Relaxed structures: AgGaP2Se6

In AgGaP2Se6, every Ag atom was replaced by Cu or Au. Each began in the structure of AgGaP2Se6, and the atoms and the lattice relaxed within its symmetry.

CuGaP2Se6 (P-31c), relaxed in rev-vdW-DF2 (VASP):
{"group": "P-31c", "cell": {"a": 6.289, "c": 13.101}, "sites": [["Cu", "2c", "1/3", "2/3", 0.25], ["Ga", "2a", 0, 0, 0.25], ["P", "4f", "1/3", "2/3", 0.6645], ["Se", "12i", 0.0087, 0.3304, 0.1224]]}

AuGaP2Se6 (P-31c), unstable to distortion according to a learned potential, relaxed in rev-vdW-DF2 (VASP):
{"group": "P-31c", "cell": {"a": 6.401, "c": 13.221}, "sites": [["Au", "2c", "1/3", "2/3", 0.25], ["Ga", "2a", 0, 0, 0.25], ["P", "4f", "1/3", "2/3", 0.6642], ["Se", "12i", 0.0111, 0.3178, 0.6191]]}

AuGaP2Se6 (P-31c), unstable to distortion according to a learned potential, relaxed in r2SCAN+D3(BJ) (VASP):
{"group": "P-31c", "cell": {"a": 6.356, "c": 13.313}, "sites": [["Au", "2c", "1/3", "2/3", 0.25], ["Ga", "2a", 0, 0, 0.25], ["P", "4f", "1/3", "2/3", 0.6659], ["Se", "12i", 0.0154, 0.3203, 0.6217]]}

CuGaP2Se6 (P-31c), held on the lattice of AgGaP2Se6, relaxed in HSE06+D3 (VASP):
{"group": "P-31c", "cell": {"a": 6.369, "c": 13.671}, "sites": [["Cu", "2c", "1/3", "2/3", 0.25], ["Ga", "2a", 0, 0, 0.25], ["P", "4f", "1/3", "2/3", 0.6696], ["Se", "12i", 0.0062, 0.3257, 0.6294]]}

CuGaP2Se6 (P-31c), held on the lattice of AgGaP2Se6, relaxed in rev-vdW-DF2 (VASP):
{"group": "P-31c", "cell": {"a": 6.404, "c": 13.293}, "sites": [["Cu", "2c", "1/3", "2/3", 0.25], ["Ga", "2a", 0, 0, 0.25], ["P", "4f", "1/3", "2/3", 0.6657], ["Se", "12i", 0.0045, 0.3294, 0.1252]]}

CuGaP2Se6 (P-31c), held on the lattice of AgGaP2Se6, relaxed in r2SCAN+D3(BJ) (VASP):
{"group": "P-31c", "cell": {"a": 6.365, "c": 13.361}, "sites": [["Cu", "2c", "1/3", "2/3", 0.25], ["Ga", "2a", 0, 0, 0.25], ["P", "4f", "1/3", "2/3", 0.6672], ["Se", "12i", 0.0001, 0.3268, 0.1274]]}
